Relaxed structures: CaPt2AlSi

In CaPt2AlSi, every Si atom was replaced by Ga or Sn. Each began in the structure of CaPt2AlSi, and the atoms and the lattice relaxed within its symmetry.

CaPt2AlSi (P4/nmm), relaxed in PBEsol (VASP):
{"group": "P4/nmm", "origin": 2, "cell": {"a": 4.112, "c": 10.443}, "sites": [["Al", "2b", 0.25, 0.75, 0.5], ["Ca", "2c", 0.25, 0.25, 0.7549], ["Pt", "2a", 0.25, 0.75, 0], ["Pt", "2c", 0.25, 0.25, 0.3575], ["Si", "2c", 0.25, 0.25, 0.1287]]}

CaPt2AlSi (P4/nmm), relaxed in AM05 (Quantum ESPRESSO):
{"group": "P4/nmm", "origin": 2, "cell": {"a": 4.106, "c": 10.454}, "sites": [["Al", "2b", 0.25, 0.75, 0.5], ["Ca", "2c", 0.25, 0.25, 0.7546], ["Pt", "2a", 0.25, 0.75, 0], ["Pt", "2c", 0.25, 0.25, 0.357], ["Si", "2c", 0.25, 0.25, 0.1287]]}

CaPt2AlSi (P4/nmm), relaxed in r2SCAN (VASP):
{"group": "P4/nmm", "origin": 2, "cell": {"a": 4.143, "c": 10.437}, "sites": [["Al", "2b", 0.25, 0.75, 0.5], ["Ca", "2c", 0.25, 0.25, 0.7547], ["Pt", "2a", 0.25, 0.75, 0], ["Pt", "2c", 0.25, 0.25, 0.3582], ["Si", "2c", 0.25, 0.25, 0.1278]]}

CaPt2AlSi (P4/nmm), relaxed in MS-B86bl (VASP):
{"group": "P4/nmm", "origin": 2, "cell": {"a": 4.16, "c": 10.426}, "sites": [["Al", "2b", 0.25, 0.75, 0.5], ["Ca", "2c", 0.25, 0.25, 0.7559], ["Pt", "2a", 0.25, 0.75, 0], ["Pt", "2c", 0.25, 0.25, 0.3577], ["Si", "2c", 0.25, 0.25, 0.1262]]}

CaPt2AlGa (P4/nmm), relaxed in r2SCAN (VASP):
{"group": "P4/nmm", "origin": 2, "cell": {"a": 4.1, "c": 10.995}, "sites": [["Al", "2b", 0.25, 0.75, 0.5], ["Ca", "2c", 0.25, 0.25, 0.7545], ["Ga", "2c", 0.25, 0.25, 0.1341], ["Pt", "2a", 0.25, 0.75, 0], ["Pt", "2c", 0.25, 0.25, 0.3659]]}

CaPt2AlGa (P4/nmm), relaxed in MS-B86bl (VASP):
{"group": "P4/nmm", "origin": 2, "cell": {"a": 4.109, "c": 10.996}, "sites": [["Al", "2b", 0.25, 0.75, 0.5], ["Ca", "2c", 0.25, 0.25, 0.755], ["Ga", "2c", 0.25, 0.25, 0.1341], ["Pt", "2a", 0.25, 0.75, 0], ["Pt", "2c", 0.25, 0.25, 0.3657]]}

CaPt2AlSn (P4/nmm), relaxed in AM05 (Quantum ESPRESSO):
{"group": "P4/nmm", "origin": 2, "cell": {"a": 4.171, "c": 11.413}, "sites": [["Al", "2b", 0.25, 0.75, 0.5], ["Ca", "2c", 0.25, 0.25, 0.7337], ["Pt", "2a", 0.25, 0.75, 0], ["Pt", "2c", 0.25, 0.25, 0.3756], ["Sn", "2c", 0.25, 0.25, 0.144]]}

CaPt2AlSn (P4/nmm), relaxed in MS-B86bl (VASP):
{"group": "P4/nmm", "origin": 2, "cell": {"a": 4.285, "c": 11.142}, "sites": [["Al", "2b", 0.25, 0.75, 0.5], ["Ca", "2c", 0.25, 0.25, 0.7398], ["Pt", "2a", 0.25, 0.75, 0], ["Pt", "2c", 0.25, 0.25, 0.3783], ["Sn", "2c", 0.25, 0.25, 0.1404]]}

CaPt2AlGa (P4/nmm), held on the lattice of CaPt2AlSi, relaxed in PBEsol (VASP):
{"group": "P4/nmm", "origin": 2, "cell": {"a": 4.112, "c": 10.443}, "sites": [["Al", "2b", 0.25, 0.75, 0.5], ["Ca", "2c", 0.25, 0.25, 0.7552], ["Ga", "2c", 0.25, 0.25, 0.1348], ["Pt", "2a", 0.25, 0.75, 0], ["Pt", "2c", 0.25, 0.25, 0.3673]]}

CaPt2AlGa (P4/nmm), held on the lattice of CaPt2AlSi, relaxed in r2SCAN (VASP):
{"group": "P4/nmm", "origin": 2, "cell": {"a": 4.143, "c": 10.438}, "sites": [["Al", "2b", 0.25, 0.75, 0.5], ["Ca", "2c", 0.25, 0.25, 0.7548], ["Ga", "2c", 0.25, 0.25, 0.1341], ["Pt", "2a", 0.25, 0.75, 0], ["Pt", "2c", 0.25, 0.25, 0.3682]]}

CaPt2AlGa (P4/nmm), held on the lattice of CaPt2AlSi, relaxed in MS-B86bl (VASP):
{"group": "P4/nmm", "origin": 2, "cell": {"a": 4.16, "c": 10.429}, "sites": [["Al", "2b", 0.25, 0.75, 0.5], ["Ca", "2c", 0.25, 0.25, 0.7561], ["Ga", "2c", 0.25, 0.25, 0.134], ["Pt", "2a", 0.25, 0.75, 0], ["Pt", "2c", 0.25, 0.25, 0.3681]]}
